Crystal record: RhCuAl (Fmmm)

RhCuAl was built from CoCuAl (Fmmm; itself made from Al2Cu by substitution) by replacing Co by Rh.

We optimised the atoms and lattice with plane-wave PBEsol in VASP, keeping the symmetry.

Computing times, on virtual CPUs of a shared server
Method | k-points | One run
PBEsol (VASP) | 10×10×10 | 2.5 min on 2 CPUs
One run is the wall time to compute the 6-atom cell from scratch, at fixed geometry with those k-points, plus any analysis of its bands, orbitals and charges, which differs between methods.

A machine-learned potential finds that this structure, once disturbed, distorts and gains at least 310 meV per atom. The density of states is a broadened average over interpolated bands, and can be 20% or more from the value at the Fermi level itself.

data_RhCuAl
_symmetry_space_group_name_H-M 'Fmmm'
_symmetry_Int_Tables_number 69
_cell_length_a 4.773
_cell_length_b 7.334
_cell_length_c 9.26
_cell_angle_alpha 90
_cell_angle_beta 90
_cell_angle_gamma 90
loop_
_atom_site_label
_atom_site_fract_x
_atom_site_fract_y
_atom_site_fract_z
Al1 0 0 0.3647
Rh1 0 0.176 0
Cu1 0.25 0.25 0.25

Method | Formation energy (eV/atom) | Volume per atom (Å³) | Density of states at E_F (states/eV per atom)
PBEsol | −0.180 | 13.50 | 0.61

It has no band gap in PBEsol, and the states at the Fermi level are mainly Rh d. The machine-learned potential MACE-MPA-0 has no result, as it relaxes the parent to another structure.